Relaxed structures: BaZnO2

A uniaxial stress strained BaZnO2 along [0001]. Positive strain is tensile. The atoms and the rest of the lattice relaxed, so that the only stress is the imposed one.

BaZnO2 (P3121), -1% uniaxial strain along [0001], relaxed in HSE06 (VASP):
{"group": "P3_121", "cell": {"a": 5.913, "c": 6.665}, "sites": [["Ba", "3a", 0, 0.3438, "2/3"], ["O", "6c", 0.1222, 0.7024, 0.9556], ["Zn", "3b", 0, 0.418, "1/6"]]}

BaZnO2 (P3121), -1% uniaxial strain along [0001], relaxed in PBEsol (VASP):
{"group": "P3_121", "cell": {"a": 5.869, "c": 6.616}, "sites": [["Ba", "3a", 0, 0.3442, "2/3"], ["O", "6c", 0.1207, 0.7016, 0.9556], ["Zn", "3b", 0, 0.4159, "1/6"]]}

BaZnO2 (P3121), -1% uniaxial strain along [0001], relaxed in r2SCAN (VASP):
{"group": "P3_121", "cell": {"a": 5.903, "c": 6.67}, "sites": [["Ba", "3a", 0, 0.3445, "2/3"], ["O", "6c", 0.1256, 0.7035, 0.9578], ["Zn", "3b", 0, 0.4172, "1/6"]]}

BaZnO2 (P3121), +1% uniaxial strain along [0001], relaxed in HSE06 (VASP):
{"group": "P3_121", "cell": {"a": 5.875, "c": 6.8}, "sites": [["Ba", "3a", 0, 0.347, "2/3"], ["O", "6c", 0.1223, 0.7005, 0.9568], ["Zn", "3b", 0, 0.4165, "1/6"]]}

BaZnO2 (P3121), +1% uniaxial strain along [0001], relaxed in PBEsol (VASP):
{"group": "P3_121", "cell": {"a": 5.831, "c": 6.749}, "sites": [["Ba", "3a", 0, 0.3474, "2/3"], ["O", "6c", 0.1209, 0.6997, 0.9569], ["Zn", "3b", 0, 0.4142, "1/6"]]}

BaZnO2 (P3121), +1% uniaxial strain along [0001], relaxed in r2SCAN (VASP):
{"group": "P3_121", "cell": {"a": 5.866, "c": 6.805}, "sites": [["Ba", "3a", 0, 0.3474, "2/3"], ["O", "6c", 0.126, 0.7019, 0.9591], ["Zn", "3b", 0, 0.4159, "1/6"]]}

BaZnO2 (P3121), +2% uniaxial strain along [0001], relaxed in HSE06 (VASP):
{"group": "P3_121", "cell": {"a": 5.857, "c": 6.867}, "sites": [["Ba", "3a", 0, 0.3486, "2/3"], ["O", "6c", 0.1225, 0.6997, 0.9573], ["Zn", "3b", 0, 0.416, "1/6"]]}

BaZnO2 (P3121), +2% uniaxial strain along [0001], relaxed in PBEsol (VASP):
{"group": "P3_121", "cell": {"a": 5.812, "c": 6.816}, "sites": [["Ba", "3a", 0, 0.3488, "2/3"], ["O", "6c", 0.1211, 0.6988, 0.9574], ["Zn", "3b", 0, 0.4135, "1/6"]]}

BaZnO2 (P3121), +2% uniaxial strain along [0001], relaxed in r2SCAN (VASP) (doubtful: differences from other cells or methods may come from unequal k-meshes, smearings or other settings):
{"group": "P3_121", "cell": {"a": 5.846, "c": 6.873}, "sites": [["Ba", "3a", 0, 0.3487, "2/3"], ["O", "6c", 0.126, 0.7004, 0.9598], ["Zn", "3b", 0, 0.4134, "1/6"]]}

BaZnO2 (P3121), +2% uniaxial strain along [0001], other dimensions held, relaxed in HSE06 (VASP):
{"group": "P3_121", "cell": {"a": 5.894, "c": 6.867}, "sites": [["Ba", "3a", 0, 0.3481, "2/3"], ["O", "6c", 0.1233, 0.7004, 0.9571], ["Zn", "3b", 0, 0.4171, "1/6"]]}

BaZnO2 (P3121), +2% uniaxial strain along [0001], other dimensions held, relaxed in PBEsol (VASP):
{"group": "P3_121", "cell": {"a": 5.85, "c": 6.816}, "sites": [["Ba", "3a", 0, 0.3484, "2/3"], ["O", "6c", 0.1218, 0.6997, 0.9571], ["Zn", "3b", 0, 0.4149, "1/6"]]}

BaZnO2 (P3121), +2% uniaxial strain along [0001], other dimensions held, relaxed in r2SCAN (VASP):
{"group": "P3_121", "cell": {"a": 5.885, "c": 6.873}, "sites": [["Ba", "3a", 0, 0.3484, "2/3"], ["O", "6c", 0.1271, 0.7018, 0.9594], ["Zn", "3b", 0, 0.4162, "1/6"]]}
